Relaxed structures: Ba2VS4

Films of Ba2VS4 were cut with (001) or (100) faces. Each has the bulk's composition, and bare surfaces. Indices refer to the conventional cell of the ordered crystal (I4/mmm). The in-plane lattice was held at the bulk's, and all atoms relaxed.

The (001) surface of Ba2VS4 (I4/mmm), 15.6 Å film, spin-polarized, relaxed in r2SCAN:
14
Lattice="4.6503 0 0 0 4.6503 0 0 0 25.7505" pbc="T T F"
S 2.325 2.325 6.345
Ba 0 0 6.645
V 2.325 2.325 8.836
S 2.325 0 8.879
S 0 2.325 8.879
Ba 0 0 11.213
S 2.325 2.325 11.414
S 0 0 14.336
Ba 2.325 2.325 14.538
V 0 0 16.914
S 2.325 0 16.872
S 0 2.325 16.872
Ba 2.325 2.325 19.105
S 0 0 19.406

The (001) surface of Ba2VS4 (I4/mmm), 15.6 Å film, spin-polarized, relaxed in PBEsol:
14
Lattice="4.5889 0 0 0 4.5889 0 0 0 25.7505" pbc="T T F"
S 2.294 2.294 6.489
Ba 0 0 6.809
V 2.294 2.294 8.93
S 2.294 0 8.972
S 0 2.294 8.972
Ba 0 0 11.231
S 2.294 2.294 11.45
S 0 0 14.301
Ba 2.294 2.294 14.52
V 0 0 16.821
S 2.294 0 16.778
S 0 2.294 16.778
Ba 2.294 2.294 18.941
S 0 0 19.261

The (100) surface of Ba2VS4 (I4/mmm), 11.5 Å film, spin-polarized, relaxed in r2SCAN:
35
Lattice="4.6503 0 0 0 15.9592 0 0 0 22.1754" pbc="T T F"
S 0 0 6.216
S 0 7.98 6.218
S 2.325 5.677 6.305
S 2.325 10.282 6.305
Ba 2.325 2.266 6.612
V 2.325 7.98 6.622
Ba 2.325 13.693 6.612
V 0 0 8.696
S 2.325 0 8.727
S 0 2.583 8.682
Ba 0 5.724 8.724
Ba 0 10.235 8.724
S 0 13.376 8.682
S 2.325 7.98 8.767
S 0 0 11.088
Ba 2.325 2.288 11.088
S 2.325 5.422 11.088
S 0 7.98 11.088
V 2.325 7.98 11.088
S 2.325 10.537 11.088
Ba 2.325 13.671 11.088
S 2.325 0 13.448
S 2.325 7.98 13.408
V 0 0 13.479
S 0 2.583 13.493
Ba 0 5.724 13.452
Ba 0 10.235 13.452
S 0 13.376 13.493
Ba 2.325 2.266 15.564
V 2.325 7.98 15.553
Ba 2.325 13.693 15.564
S 2.325 5.677 15.87
S 2.325 10.282 15.87
S 0 0 15.959
S 0 7.98 15.957

The (100) surface of Ba2VS4 (I4/mmm), 11.5 Å film, spin-polarized, relaxed in PBEsol:
35
Lattice="4.5889 0 0 0 15.5771 0 0 0 22.1754" pbc="T T F"
S 0 0 6.318
S 0 7.789 6.388
S 2.294 5.459 6.452
S 2.294 10.118 6.452
Ba 2.294 2.251 6.686
V 2.294 7.789 6.722
Ba 2.294 13.326 6.686
S 0 2.506 8.744
Ba 0 5.591 8.733
Ba 0 9.986 8.733
S 0 13.071 8.744
V 0 0 8.751
S 2.294 0 8.778
S 2.294 7.789 8.836
S 0 0 11.088
Ba 2.294 2.239 11.088
S 2.294 5.3 11.088
S 0 7.789 11.088
V 2.294 7.789 11.088
S 2.294 10.277 11.088
Ba 2.294 13.339 11.088
S 2.294 7.789 13.339
V 0 0 13.424
S 2.294 0 13.398
S 0 2.506 13.431
Ba 0 5.591 13.442
Ba 0 9.986 13.442
S 0 13.071 13.431
Ba 2.294 2.251 15.489
V 2.294 7.789 15.454
Ba 2.294 13.326 15.489
S 2.294 5.459 15.723
S 2.294 10.118 15.723
S 0 7.789 15.788
S 0 0 15.857
